Relaxed structures: Mg2TiGeO6

In Mg2TiGeO6, every Ge atom was replaced by Si or Hf. Each began in the structure of Mg2TiGeO6, and the atoms and the lattice relaxed within its symmetry.

Mg2TiGeO6 (R3), relaxed in PBEsol (VASP):
{"group": "R3", "cell": {"a": 5.017, "c": 13.763}, "sites": [["Ge", "3a", 0, 0, 0.1489], ["Mg", "3a", 0, 0, 0.3587], ["Mg", "3a", 0, 0, 0.645], ["O", "9b", 0.0135, 0.6379, 0.4202], ["O", "9b", 0.0427, 0.3605, 0.911], ["Ti", "3a", 0, 0, 0.8538]]}

Mg2TiGeO6 (R3), relaxed in LAK (VASP):
{"group": "R3", "cell": {"a": 5.04, "c": 13.819}, "sites": [["Ge", "3a", 0, 0, 0.1492], ["Mg", "3a", 0, 0, 0.3579], ["Mg", "3a", 0, 0, 0.6452], ["O", "9b", 0.0133, 0.6398, 0.42], ["O", "9b", 0.0415, 0.3621, 0.9114], ["Ti", "3a", 0, 0, 0.8535]]}

Mg2TiHfO6 (R3), relaxed in LDA (GPAW):
{"group": "R3", "cell": {"a": 5.133, "c": 13.768}, "sites": [["Hf", "3a", 0, 0, 0.8578], ["Mg", "3a", 0, 0, 0.3543], ["Mg", "3a", 0, 0, 0.6441], ["O", "9b", 0.0036, 0.707, 0.2476], ["O", "9b", 0.0118, 0.3723, 0.4186], ["Ti", "3a", 0, 0, 0.1452]]}

Mg2TiHfO6 (R3), relaxed in LAK (VASP):
{"group": "R3", "cell": {"a": 5.198, "c": 14.03}, "sites": [["Hf", "3a", 0, 0, 0.1424], ["Mg", "3a", 0, 0, 0.3559], ["Mg", "3a", 0, 0, 0.6465], ["O", "9b", 0.037, 0.6675, 0.4188], ["O", "9b", 0.0371, 0.3457, 0.9146], ["Ti", "3a", 0, 0, 0.8547]]}

Mg2TiHfO6 (R3), held on the lattice of Mg2TiGeO6, relaxed in PBEsol (VASP):
{"group": "R3", "cell": {"a": 5.017, "c": 13.763}, "sites": [["Hf", "3a", 0, 0, 0.8585], ["Mg", "3a", 0, 0, 0.3537], ["Mg", "3a", 0, 0, 0.6468], ["O", "9b", 0.0092, 0.7091, 0.2476], ["O", "9b", 0.0138, 0.3699, 0.4177], ["Ti", "3a", 0, 0, 0.145]]}
